Relaxed structures: TaWS2Te2

A uniaxial stress strained TaWS2Te2 along [010]. Positive strain is tensile. Indices refer to the conventional cell of the ordered crystal (Cm). On the hexagonal axes of the simpler crystal in which Ta and W aren't told apart, [010] is of the type <11-20>. The atoms and the rest of the lattice relaxed, so that the only stress is the imposed one.

TaWS2Te2 (Cm), relaxed in rev-vdW-DF2 (VASP):
{"group": "Cm", "cell": {"a": 12.989, "b": 3.432, "c": 5.962, "beta": 98.77}, "sites": [["S", "2a", 0.3749, 0.5, 0.6287], ["S", "2a", 0.3781, 0, 0.1213], ["Ta", "2a", 0.4867, 0, 0.4992], ["Te", "2a", 0.1372, 0.5, 0.2099], ["Te", "2a", 0.1402, 0, 0.7161], ["W", "2a", 0.4891, 0.5, 0.9935]]}

TaWS2Te2 (Cm), +1% uniaxial strain along [010], relaxed in r2SCAN+D3(BJ) (VASP):
{"group": "Cm", "cell": {"a": 13.026, "b": 3.468, "c": 5.947, "beta": 98.55}, "sites": [["S", "2a", 0.3772, 0.5, 0.6293], ["S", "2a", 0.3804, 0, 0.1228], ["Ta", "2a", 0.4868, 0, 0.5018], ["Te", "2a", 0.1343, 0.5, 0.2074], ["Te", "2a", 0.1381, 0, 0.7145], ["W", "2a", 0.4893, 0.5, 0.9928]]}

TaWS2Te2 (Cm), +1% uniaxial strain along [010], relaxed in rev-vdW-DF2 (VASP):
{"group": "Cm", "cell": {"a": 12.965, "b": 3.467, "c": 5.949, "beta": 98.6}, "sites": [["S", "2a", 0.3752, 0.5, 0.6291], ["S", "2a", 0.3783, 0, 0.1217], ["Ta", "2a", 0.4866, 0, 0.5001], ["Te", "2a", 0.137, 0.5, 0.2087], ["Te", "2a", 0.14, 0, 0.715], ["W", "2a", 0.4891, 0.5, 0.9941]]}

TaWS2Te2 (Cm), +2% uniaxial strain along [010], relaxed in r2SCAN+D3(BJ) (VASP):
{"group": "Cm", "cell": {"a": 13.003, "b": 3.502, "c": 5.934, "beta": 98.4}, "sites": [["S", "2a", 0.1194, 0.5, 0.8768], ["S", "2a", 0.1225, 0, 0.3704], ["Ta", "2a", 0.0132, 0.5, 0.4973], ["Te", "2a", 0.362, 0.5, 0.2864], ["Te", "2a", 0.366, 0, 0.7937], ["W", "2a", 0.0107, 0, 0.0068]]}

TaWS2Te2 (Cm), +2% uniaxial strain along [010], relaxed in rev-vdW-DF2 (VASP):
{"group": "Cm", "cell": {"a": 12.939, "b": 3.501, "c": 5.936, "beta": 98.46}, "sites": [["S", "2a", 0.3755, 0.5, 0.6294], ["S", "2a", 0.3785, 0, 0.1221], ["Ta", "2a", 0.4865, 0, 0.501], ["Te", "2a", 0.1367, 0.5, 0.2076], ["Te", "2a", 0.1398, 0, 0.7141], ["W", "2a", 0.489, 0.5, 0.9945]]}

TaWS2Te2 (Cm), +3% uniaxial strain along [010], relaxed in r2SCAN+D3(BJ) (VASP):
{"group": "Cm", "cell": {"a": 12.98, "b": 3.536, "c": 5.919, "beta": 98.24}, "sites": [["S", "2a", 0.1192, 0.5, 0.8762], ["S", "2a", 0.1223, 0, 0.37], ["Ta", "2a", 0.0133, 0.5, 0.4963], ["Te", "2a", 0.3621, 0.5, 0.2874], ["Te", "2a", 0.3662, 0, 0.7949], ["W", "2a", 0.0108, 0, 0.0065]]}

TaWS2Te2 (Cm), +3% uniaxial strain along [010], relaxed in rev-vdW-DF2 (VASP):
{"group": "Cm", "cell": {"a": 12.913, "b": 3.535, "c": 5.922, "beta": 98.3}, "sites": [["S", "2a", 0.3758, 0.5, 0.6297], ["S", "2a", 0.3787, 0, 0.1226], ["Ta", "2a", 0.4865, 0, 0.5021], ["Te", "2a", 0.1364, 0.5, 0.2064], ["Te", "2a", 0.1397, 0, 0.7131], ["W", "2a", 0.4889, 0.5, 0.9948]]}

TaWS2Te2 (Cm), +3% uniaxial strain along [010], other dimensions held, relaxed in r2SCAN+D3(BJ) (VASP):
{"group": "Cm", "cell": {"a": 13.049, "b": 3.536, "c": 5.96, "beta": 98.71}, "sites": [["S", "2a", 0.1184, 0.5, 0.8779], ["S", "2a", 0.1214, 0, 0.3712], ["Ta", "2a", 0.0133, 0.5, 0.4973], ["Te", "2a", 0.3631, 0.5, 0.2854], ["Te", "2a", 0.3669, 0, 0.7928], ["W", "2a", 0.0107, 0, 0.0066]]}

TaWS2Te2 (Cm), +3% uniaxial strain along [010], other dimensions held, relaxed in rev-vdW-DF2 (VASP):
{"group": "Cm", "cell": {"a": 12.989, "b": 3.535, "c": 5.962, "beta": 98.76}, "sites": [["S", "2a", 0.3768, 0.5, 0.6286], ["S", "2a", 0.3795, 0, 0.1209], ["Ta", "2a", 0.4864, 0, 0.5009], ["Te", "2a", 0.1358, 0.5, 0.2084], ["Te", "2a", 0.1387, 0, 0.715], ["W", "2a", 0.489, 0.5, 0.9948]]}
